Relaxed structures: Mg2LaAg

In Mg2LaAg, every La atom was replaced by Y or Lu. Each began in the structure of Mg2LaAg, and the atoms and the lattice relaxed within its symmetry.

Mg2LaAg (F-43m), relaxed in PBEsol (VASP):
{"group": "F-43m", "cell": {"a": 7.229}, "sites": [["Ag", "4d", 0.25, 0.25, 0.75], ["La", "4a", 0, 0, 0], ["Mg", "4b", 0, 0, 0.5], ["Mg", "4c", 0.25, 0.25, 0.25]]}

Mg2LaAg (F-43m), relaxed in LDA (Quantum ESPRESSO):
{"group": "F-43m", "cell": {"a": 7.138}, "sites": [["Ag", "4d", 0.25, 0.25, 0.75], ["La", "4a", 0, 0, 0], ["Mg", "4b", 0, 0, 0.5], ["Mg", "4c", 0.25, 0.25, 0.25]]}

Mg2LaAg (F-43m), relaxed in MS0 (VASP):
{"group": "F-43m", "cell": {"a": 7.283}, "sites": [["Ag", "4d", 0.25, 0.25, 0.75], ["La", "4a", 0, 0, 0], ["Mg", "4b", 0, 0, 0.5], ["Mg", "4c", 0.25, 0.25, 0.25]]}

Mg2LaAg (F-43m), relaxed in vdW-DF-C09 (SIESTA):
{"group": "F-43m", "cell": {"a": 7.222}, "sites": [["Ag", "4d", 0.25, 0.25, 0.75], ["La", "4a", 0, 0, 0], ["Mg", "4b", 0, 0, 0.5], ["Mg", "4c", 0.25, 0.25, 0.25]]}

Mg2YAg (F-43m), relaxed in PBEsol (VASP):
{"group": "F-43m", "cell": {"a": 7.017}, "sites": [["Ag", "4d", 0.25, 0.25, 0.75], ["Mg", "4b", 0, 0, 0.5], ["Mg", "4c", 0.25, 0.25, 0.25], ["Y", "4a", 0, 0, 0]]}

Mg2YAg (F-43m), relaxed in LDA (Quantum ESPRESSO):
{"group": "F-43m", "cell": {"a": 6.917}, "sites": [["Ag", "4d", 0.25, 0.25, 0.75], ["Mg", "4b", 0, 0, 0.5], ["Mg", "4c", 0.25, 0.25, 0.25], ["Y", "4a", 0, 0, 0]]}

Mg2YAg (F-43m), relaxed in MS0 (VASP):
{"group": "F-43m", "cell": {"a": 7.081}, "sites": [["Ag", "4d", 0.25, 0.25, 0.75], ["Mg", "4b", 0, 0, 0.5], ["Mg", "4c", 0.25, 0.25, 0.25], ["Y", "4a", 0, 0, 0]]}

Mg2YAg (F-43m), relaxed in vdW-DF-C09 (SIESTA):
{"group": "F-43m", "cell": {"a": 7.008}, "sites": [["Ag", "4d", 0.25, 0.25, 0.75], ["Mg", "4b", 0, 0, 0.5], ["Mg", "4c", 0.25, 0.25, 0.25], ["Y", "4a", 0, 0, 0]]}

Mg2LuAg (F-43m), relaxed in PBEsol (VASP):
{"group": "F-43m", "cell": {"a": 6.931}, "sites": [["Ag", "4d", 0.25, 0.25, 0.75], ["Lu", "4a", 0, 0, 0], ["Mg", "4b", 0, 0, 0.5], ["Mg", "4c", 0.25, 0.25, 0.25]]}

Mg2LuAg (F-43m), relaxed in MS0 (VASP):
{"group": "F-43m", "cell": {"a": 6.962}, "sites": [["Ag", "4d", 0.25, 0.25, 0.75], ["Lu", "4a", 0, 0, 0], ["Mg", "4b", 0, 0, 0.5], ["Mg", "4c", 0.25, 0.25, 0.25]]}

Mg2LuAg (F-43m), relaxed in vdW-DF-C09 (SIESTA):
{"group": "F-43m", "cell": {"a": 6.916}, "sites": [["Ag", "4d", 0.25, 0.25, 0.75], ["Lu", "4a", 0, 0, 0], ["Mg", "4b", 0, 0, 0.5], ["Mg", "4c", 0.25, 0.25, 0.25]]}

Mg2LuAg (F-43m), held on the lattice of Mg2LaAg, relaxed in PBEsol (VASP):
{"group": "F-43m", "cell": {"a": 7.229}, "sites": [["Ag", "4d", 0.25, 0.25, 0.75], ["Lu", "4a", 0, 0, 0], ["Mg", "4b", 0, 0, 0.5], ["Mg", "4c", 0.25, 0.25, 0.25]]}

Mg2LuAg (F-43m), held on the lattice of Mg2LaAg, relaxed in MS0 (VASP):
{"group": "F-43m", "cell": {"a": 7.283}, "sites": [["Ag", "4d", 0.25, 0.25, 0.75], ["Lu", "4a", 0, 0, 0], ["Mg", "4b", 0, 0, 0.5], ["Mg", "4c", 0.25, 0.25, 0.25]]}

Mg2LuAg (F-43m), held on the lattice of Mg2LaAg, relaxed in vdW-DF-C09 (SIESTA):
{"group": "F-43m", "cell": {"a": 7.222}, "sites": [["Ag", "4d", 0.25, 0.25, 0.75], ["Lu", "4a", 0, 0, 0], ["Mg", "4b", 0, 0, 0.5], ["Mg", "4c", 0.25, 0.25, 0.25]]}
